Relaxed structures: CdS

The amount of B in CdS was varied, by putting it in place of one Cd atom (site 1 of 4) in cells of 48 and 16 atoms. In each cell the atoms and the lattice relaxed.

B substituting for Cd (site 1 of 4) in CdS (P63mc), 4.17% B, relaxed in PBE:
{"group": "P31m", "cell": {"a": 7.22, "c": 27.045}, "sites": [["B", "1a", 0, 0, 0.2495], ["Cd", "1a", 0, 0, 0.6219], ["Cd", "1a", 0, 0, 0.8777], ["Cd", "2b", "1/3", "2/3", 0.2524], ["Cd", "2b", "1/3", "2/3", 0.6234], ["Cd", "2b", "1/3", "2/3", 0.8766], ["Cd", "3c", 0, 0.3188, 0.3689], ["Cd", "3c", 0, 0.326, 0.1313], ["Cd", "3c", 0, 0.3323, 0.7498], ["Cd", "3c", 0, 0.6628, 0.004], ["Cd", "3c", 0, 0.6644, 0.4959], ["S", "1a", 0, 0, 0.1751], ["S", "1a", 0, 0, 0.5266], ["S", "1a", 0, 0, 0.7829], ["S", "2b", "1/3", "2/3", 0.1583], ["S", "2b", "1/3", "2/3", 0.5284], ["S", "2b", "1/3", "2/3", 0.782], ["S", "3c", 0, 0.2623, 0.2726], ["S", "3c", 0, 0.3282, 0.037], ["S", "3c", 0, 0.3322, 0.6549], ["S", "3c", 0, 0.6559, 0.4004], ["S", "3c", 0, 0.6655, 0.9096]]}

B substituting for Cd (site 1 of 4) in CdS (P63mc), 4.17% B, relaxed in r2SCAN:
{"group": "P31m", "cell": {"a": 7.162, "c": 26.805}, "sites": [["B", "1a", 0, 0, 0.751], ["Cd", "1a", 0, 0, 0.1222], ["Cd", "1a", 0, 0, 0.3784], ["Cd", "2b", "1/3", "2/3", 0.1234], ["Cd", "2b", "1/3", "2/3", 0.3767], ["Cd", "2b", "1/3", "2/3", 0.7464], ["Cd", "3c", 0, 0.3196, 0.6316], ["Cd", "3c", 0, 0.3265, 0.8683], ["Cd", "3c", 0, 0.3322, 0.2502], ["Cd", "3c", 0, 0.6623, 0.9958], ["Cd", "3c", 0, 0.6643, 0.5043], ["S", "1a", 0, 0, 0.2171], ["S", "1a", 0, 0, 0.4737], ["S", "1a", 0, 0, 0.8255], ["S", "2b", "1/3", "2/3", 0.2181], ["S", "2b", "1/3", "2/3", 0.4718], ["S", "2b", "1/3", "2/3", 0.8411], ["S", "3c", 0, 0.2633, 0.7277], ["S", "3c", 0, 0.328, 0.9628], ["S", "3c", 0, 0.332, 0.3452], ["S", "3c", 0, 0.6561, 0.5999], ["S", "3c", 0, 0.6654, 0.0903]]}

B substituting for Cd (site 1 of 4) in CdS (P63mc), 12.5% B, relaxed in PBE:
16
Lattice="0.0621 3.61 -2.0797 -0.142 -3.6377 -2.1276 -26.684 -0.7683 -0.5209" pbc="T T T"
S -24.41 -0.503 -4.498
Cd -0.268 0.336 -3.942
S -7.249 0.566 -2.864
Cd -9.814 0.272 -2.654
S -14.129 -1.974 -2.57
S -10.574 2.732 -2.616
Cd -13.148 2.829 -2.569
Cd -16.695 -1.898 -2.511
S -17.479 0.547 -2.465
S -20.973 -1.783 -2.443
Cd -23.526 -1.716 -2.404
Cd -20.038 0.614 -2.429
B -6.476 -0.726 -2.006
S -4.641 -0.877 -1.793
Cd -3.624 1.486 -1.797
S -1.103 1.577 -1.828

B substituting for Cd (site 1 of 4) in CdS (P63mc), 12.5% B, relaxed in r2SCAN:
16
Lattice="0.0588 3.5802 -2.0611 -0.1454 -3.6039 -2.1023 -26.4512 -0.7677 -0.5614" pbc="T T T"
S -24.216 -0.498 -4.486
Cd -0.285 0.346 -3.89
S -7.172 0.568 -2.865
Cd -9.706 0.27 -2.671
S -14.002 -1.956 -2.581
Cd -16.545 -1.886 -2.523
S -20.799 -1.771 -2.453
S -17.328 0.537 -2.478
Cd -23.33 -1.704 -2.416
Cd -19.865 0.603 -2.444
B -6.44 -0.734 -1.98
Cd -3.619 1.468 -1.751
S -1.116 1.577 -1.796
S -4.602 -0.876 -1.742
S -10.53 -0.871 -0.573
Cd -13.078 -0.774 -0.523
